Relaxed structures: MoCr2Si6

In MoCr2Si6, every Si atom was replaced by Ge or Sn. Each began in the structure of MoCr2Si6, and the atoms and the lattice relaxed within its symmetry.

MoCr2Ge6 (C222), relaxed in PBE (VASP):
{"group": "C222", "cell": {"a": 4.765, "b": 8.221, "c": 6.683}, "sites": [["Cr", "4k", 0.25, 0.25, 0.3346], ["Ge", "4g", 0, 0.1685, 0], ["Ge", "8l", 0.2494, 0.0857, 0.662], ["Mo", "2b", 0, 0.5, 0]]}

MoCr2Ge6 (C222), held on the lattice of MoCr2Si6, relaxed in PBE (VASP):
{"group": "C222", "cell": {"a": 4.505, "b": 7.755, "c": 6.44}, "sites": [["Cr", "4k", 0.25, 0.25, 0.3342], ["Ge", "4g", 0, 0.1678, 0], ["Ge", "8l", 0.2482, 0.0854, 0.6616], ["Mo", "2b", 0, 0.5, 0]]}
